Computed properties of MnCrIr6Si8 (R3)

MnCrIr6Si8 was modelled from CrCo3Si4 (R3; itself made from CoSi by substitution) by replacing Co by Ir, then replacing 50% of the Cr by Mn in an ordered pattern.

How was it computed?
The geometry is from PBEsol (420 eV cutoff) under symmetry constraints. Single-point runs followed with r2SCAN. Values from the machine-learned potential PET-OMat-S follow a separate relaxation.

Computing times, on virtual CPUs of a shared Intel Xeon (Granite Rapids) server
Method | k-points | One run
PBEsol | 5×5×5 | 3 min on 2 CPUs
r2SCAN | 5×5×5 | 14 min on 1 CPU
PET-OMat-S | n/a | under 1 s on 1 CPU
One run is the wall time to compute the 16-atom cell from scratch, at fixed geometry with those k-points, plus any analysis of its bands, orbitals and charges, which differs between methods.

The formation energy's elemental references include antiferromagnetic fcc Mn. The spins were started parallel, and another order may lie lower.

What does the calculation predict?
Formation energy (eV/atom): PBEsol gives −0.546, PET-OMat-S gives −0.508
Spin moment per atom (μB): PBEsol gives 0.17, r2SCAN gives 0.20
Volume per atom (Å³): PBEsol gives 12.96, PET-OMat-S gives 13.58
Bulk modulus (GPa): PET-OMat-S gives 136

It has no band gap in PBEsol, and the states at the Fermi level are mainly Ir d and Cr d.

What is known of its stability?
At 0 K, PET-OMat-S finds no imaginary vibration at the zone centre.

Where are the atoms?
The crystal is trigonal (R3). Its primitive cell in POSCAR format:
MnCrIr6Si8
1.0
0 -3.8521 -5.3783
3.336 -1.9261 5.3783
-3.336 -1.9261 5.3783
Si Mn Cr Ir
8 1 1 6
Direct
0.5879 0.7447 0.9193
0.0897 0.2426 0.4198
0.0807 0.4121 0.7447
0.5802 0.9103 0.2426
0.2553 0.9193 0.4121
0.7574 0.4198 0.9103
0.0775 0.9225 0.9225
0.5754 0.4246 0.4246
0.431 0.569 0.569
0.9334 0.0666 0.0666
0.9275 0.7946 0.5668
0.4326 0.3014 0.0659
0.4332 0.0725 0.7946
0.9341 0.5674 0.3014
0.2054 0.5668 0.0725
0.6986 0.0659 0.5674